Trigonal K3Na11Co2O9 from first principles

The starting structure is that of Na14Mn2O9 (P3), with Mn replaced by Co, and the Na on one of its sites replaced by K.

Method
VASP relaxed the atoms and the lattice in PBE+U, with PBE PAW potentials (O, Na_pv, K_sv, Co), a 520 eV cutoff, Gaussian smearing of 0.05 eV, U = 3.32 eV on Co d and 4×4×2 k-points along the computed cell's own vectors. r2SCAN was run once at that geometry, with no U, from the same starting spins. The spins are collinear and spin–orbit coupling is left out, so no moment has an orbital part. An atom's moment is the part within a sphere round it, so the atoms' moments needn't add up to the cell's. In a test, such moments on V to Ni lay typically 0.2 to 0.4 μB from measured ordered moments. In a test, a search of spin orders like the one below ended with antiparallel spins for three in four known antiferromagnets, and with parallel ones for seven in eight ferromagnets.

Computing times, on virtual CPUs of a shared server
Method | k-points | Work | Runs | Total CPU time
PBE+U (VASP) | 4×4×2 | 1 cell of 25 atoms, relaxed | 3 | 62 min
r2SCAN (VASP) | 4×4×2 | 1 cell of 25 atoms, fixed geometry | 1 | 46 min
A total includes any relaxation, mostly from another method's geometry, and further runs for band edges, spin states, other properties or references, whose cells and meshes can differ.

The PBE+U formation energy is against the pure elements, each relaxed by the same method but with no U on Co. It includes the fitted corrections of Wang et al. (2021) that the Materials Project uses: −0.687 eV for each O and −1.638 eV for each Co. In a test on known compounds, such values lay typically 0.05 eV per atom from measured enthalpies, and over 0.18 in one case of ten. It doesn't show whether the crystal is stable against other compounds.

Structure
The crystal is trigonal, P3 (No. 143), with a = 6.747 Å, c = 10.082 Å. These and the sites are of the conventional cell, and the computed one has 25 atoms.

Element | Site | Position | Spin moment in PBE+U (μB) | Spin moment in r2SCAN (μB)
O | 1b | 1/3, 2/3, 0.0811 | 0.07 | 0.10
O | 1c | 2/3, 1/3, 0.9316 | 0.05 | 0.07
O | 1a | 0, 0, 0.0409 | 0.00 | 0.00
O | 3d | 0.3640, 0.2975, 0.6472 | 0.05 | 0.07
O | 3d | 0.0569, 0.3642, 0.3453 | 0.05 | 0.07
Na | 1a | 0, 0, 0.2667 | 0.00 | 0.00
Na | 1a | 0, 0, 0.6913 | 0.00 | 0.00
Na | 3d | 0.0614, 0.3873, 0.5796 | 0.00 | 0.00
Na | 3d | 0.3760, 0.3101, 0.4063 | 0.00 | 0.00
Na | 3d | 0.3545, 0.0251, 0.1125 | 0.00 | 0.00
K | 3d | 0.2987, 0.3530, 0.9039 | 0.00 | 0.00
Co | 1b | 1/3, 2/3, 0.2775 | 2.63 | 2.57
Co | 1c | 2/3, 1/3, 0.7263 | 2.65 | 2.58

Results
Property | Method and value
Net spin moment of the 25-atom cell | PBE+U gives 6.00 μB, r2SCAN gives 6.00 μB
Formation energy | PBE+U gives −1.403 eV/atom
Volume | PBE+U gives 15.90 Å³ per atom

In PBE+U the state given has parallel spins, and a gap at the computed k-points. Its spins started with sizes of 4 μB on Co. The crystal was first relaxed from a start with parallel spins, and one other pattern of signs was then tried at that geometry. The first state is the one given. The other had antiparallel spins that cancel, and lay within 1 meV per atom of Co of it, above or below. So small a difference leaves the true order open. The relaxation kept the symmetry of the atoms and their starting spins. Any distortions of under 0.02 Å were then averaged out.